V3Rh2Pt (P4/mmm)

The starting structure is a calculated one from the Alexandria database (agm005707526).

Method
Our DFT code relaxed the cell in r2SCAN, with our DFT code's soft PAW datasets, plane waves to 500 eV, Gaussian smearing of 0.1 eV. A copy was also relaxed with the hybrid HSE06 (our DFT code).

Computing times, on virtual CPUs of a shared AMD EPYC server
Method | k-points | One run
r2SCAN (our DFT code) | 15×15×4 | 65 s on 1 CPU
r2SCAN+SOC (our DFT code) | 15×15×4 | 77 s on 2 CPUs
OFR2 (VASP) | 15×15×4 | not given
HSE06 (our DFT code) | 12×12×3 | 43 s on 4 CPUs
HSE12s (our DFT code) | 12×12×3 | 42 s on 4 CPUs
One run is the wall time to compute the 6-atom cell from scratch, at fixed geometry with those k-points, plus any analysis of its bands, orbitals and charges, which differs between methods.

The plasma energy is the unscreened one, from the bands' slopes on the Fermi surface, which was sampled on a fine grid of its own, and not on the k-mesh. It is not the plasmon's energy, which is shifted by transitions between bands. Among metals that have been measured, Drude fits to optical data mostly come within 10% of such values for simple and noble metals. They are up to about 40% lower for transition metals and their compounds, and lower still for strongly correlated ones. The mean over directions is a root mean square. Spin-orbit coupling can matter with Pt: in tests on metals with 5d elements, it lowered the plasma energy by 5% typically and 17% at most. The product ρλ of resistivity and mean free path follows from the Fermi surface alone, which was sampled on a fine grid of its own, and not on the k-mesh. It assumes one mean free path λ for all electrons, and gives neither ρ nor λ by itself. The smaller it is, the less resistivity a thin film's or wire's surfaces add. As a guide to real films it is rough: among metals that have been measured, fits to resistivity against thickness match it for some, and are larger for most, at times tenfold. The mean over directions is a harmonic one, and can be far from the value in any one direction: here the values in the basal plane and along c differ by a factor of up to 1.5. Spin-orbit coupling can matter with Pt: in tests on W and Pt, it raised ρλ by 10 to 25%. HSE06 tends to make a metal's bands too wide and its moments too large, so a GGA is often nearer to measurement.

Structure
data_V3Rh2Pt
_symmetry_space_group_name_H-M 'P4/mmm'
_symmetry_Int_Tables_number 123
_cell_length_a 2.705
_cell_length_b 2.705
_cell_length_c 11.154
_cell_angle_alpha 90
_cell_angle_beta 90
_cell_angle_gamma 90
loop_
_atom_site_label
_atom_site_fract_x
_atom_site_fract_y
_atom_site_fract_z
V1 0 0 0
V2 0 0 0.3264
Rh1 0.5 0.5 0.163
Pt1 0.5 0.5 0.5

Properties
Property | r2SCAN | HSE06
Formation energy (eV/atom) | −0.472 | −0.532
Volume per atom (Å³) | 13.60 | 13.40
Drude plasma energy (mean over directions), in eV | 6.23 | n/a
Resistivity times mean free path, ρλ (mean over directions), in 10⁻¹⁶ Ω m² | 6.07 | n/a

It has no band gap in r2SCAN, and the states at the Fermi level are mainly V d. It has none in HSE06 or HSE12s either.

Stability
At 0 K, HSE06 finds no imaginary vibration at the zone centre.